Relaxed structures: WAsBr

The Br and As atoms of WAsBr were arranged in different patterns on the sites that they share. All patterns used one cell of 12 atoms with 8 of these sites, and the atoms and the lattice relaxed.

WAsBr (P63mc), relaxed in PBE+D3(BJ) (GPAW):
{"group": "P6_3mc", "cell": {"a": 3.252, "c": 12.953}, "sites": [["As", "2b", "1/3", "2/3", 0.6145], ["Br", "2b", "1/3", "2/3", 0.8874], ["W", "2b", "1/3", "2/3", 0.2481]]}

WAsBr (P-3m1), relaxed in PBE+D3(BJ) (GPAW):
{"group": "P-3m1", "cell": {"a": 3.248, "c": 12.891}, "sites": [["As", "2d", "1/3", "2/3", 0.1017], ["Br", "2d", "1/3", "2/3", 0.3787], ["W", "2d", "1/3", "2/3", 0.7644]]}

WAsBr (P-6m2), unstable to distortion according to a learned potential, relaxed in PBE+D3(BJ) (GPAW):
{"group": "P-6m2", "cell": {"a": 3.201, "c": 26.425}, "sites": [["As", "2g", 0, 0, 0.3304], ["As", "2h", "1/3", "2/3", 0.432], ["Br", "2g", 0, 0, 0.1936], ["Br", "2h", "1/3", "2/3", 0.0735], ["W", "1a", 0, 0, 0], ["W", "1b", 0, 0, 0.5], ["W", "2h", "1/3", "2/3", 0.2639]]}
